Y2PtPdBi2 (R3m)

The starting structure is that of YPtBi (F-43m), with half of the Pt replaced by Pd in one ordered arrangement.

We optimised the atoms and lattice with plane-wave PBEsol in GPAW, keeping the symmetry. For comparison we relaxed it with the machine-learned potential PET-MAD-S 1.6.

Computing times, on virtual CPUs of a shared server
Method | k-points | One run
PBEsol (GPAW) | 7×7×7 | 4.2 min on 2 CPUs
PET-MAD-S 1.6 | n/a | under 1 s on 1 CPU
One run is the wall time to compute the 6-atom cell from scratch, at fixed geometry with those k-points, plus any analysis of its bands, orbitals and charges, which differs between methods.

The crystal is trigonal (R3m). Its primitive cell in POSCAR format:
Y2PtPdBi2
1.0
2.3459 4.0633 0
-2.3459 4.0633 0
0 -2.7089 7.6492
Y Pd Pt Bi
2 1 1 2
Direct
0.2502 0.2502 0.7507
0.7499 0.7499 0.2496
0.6246 0.6246 0.8737
0.1256 0.1256 0.3767
0.9995 0.9995 0.9985
0.5003 0.5003 0.5008

Property | Method and value
Formation energy (eV/atom) | PBEsol gives −1.030, PET-MAD-S 1.6 gives −1.126
Volume per atom (Å³) | PBEsol gives 24.30, PET-MAD-S 1.6 gives 24.92
Bulk modulus (GPa) | PBEsol gives 95, PET-MAD-S 1.6 gives 91
Highest TO phonon at Γ (cm⁻¹) | PBEsol gives 180, PET-MAD-S 1.6 gives 179

It has no band gap in PBEsol.

At 0 K, PBEsol finds no imaginary vibration at the zone centre.